Computed properties of ScNbRuIn (P4mm)

ScNbRuIn was built from ScZrRuIn (P4mm) by replacing Zr by Nb.

Method
Structure relaxed by r2SCAN in the program VASP. Also run on that structure: RPA@r2SCAN (VASP). Relaxed separately: PBEsol (GPAW) and the machine-learned potential PET-MAD-S 1.6.

Computing times, on virtual CPUs of a shared Intel Xeon server
Method | k-points | One run
r2SCAN (VASP) | 12×12×5 | not given
r2SCAN (GPAW) | 12×12×5 | 4.2 min on 4 CPUs
PBEsol (GPAW) | 12×12×5 | 2.7 min on 2 CPUs
SCAN (VASP) | 12×12×5 | not given
RPA@r2SCAN (VASP) | n/a | not given
PET-MAD-S 1.6 | n/a | under 1 s on 1 CPU
One run is the wall time to compute the 4-atom cell from scratch, at fixed geometry with those k-points, plus any analysis of its bands, orbitals and charges, which differs between methods. The RPA's time for a cell covers about twenty starts of its program, on the primitive cell and several k-meshes, which count as one run.

The RPA's numerical error is about 5 meV per atom in a crystal with a clear gap and 15 in one without, or at times three times that, so it doesn't resolve smaller differences. The Fermi velocity is from interpolated bands, which at times puts it 10 to 20% too low. The density of states is a broadened average over interpolated bands, and can be 20% or more from the value at the Fermi level itself.

Properties
Property | Method and value
Formation energy (eV/atom) | r2SCAN gives −0.395, PBEsol gives −0.350, RPA@r2SCAN gives −0.343, PET-MAD-S 1.6 gives −0.377
Volume per atom (Å³) | r2SCAN gives 18.69, PBEsol gives 18.10, PET-MAD-S 1.6 gives 18.71
Bulk modulus (GPa) | PET-MAD-S 1.6 gives 102
Density of states at E_F (states/eV per atom) | r2SCAN gives 0.75, PBEsol gives 0.78
Highest phonon at Γ (cm⁻¹) | PBEsol gives 244, PET-MAD-S 1.6 gives 249
Mean Fermi velocity (10⁵ m/s) | r2SCAN gives 2.5, PBEsol gives 2.5

It has no band gap in r2SCAN, and the states at the Fermi level are mainly Nb d and Ru d.

Stability
At 0 K, PBEsol finds no imaginary vibration at the zone centre.

Structure
data_ScNbRuIn
_symmetry_space_group_name_H-M 'P4mm'
_symmetry_Int_Tables_number 99
_cell_length_a 3.085
_cell_length_b 3.085
_cell_length_c 7.858
_cell_angle_alpha 90
_cell_angle_beta 90
_cell_angle_gamma 90
loop_
_atom_site_label
_atom_site_fract_x
_atom_site_fract_y
_atom_site_fract_z
Sc1 0 0 0.0074
Nb1 0 0 0.4233
Ru1 0.5 0.5 0.2237
In1 0.5 0.5 0.7007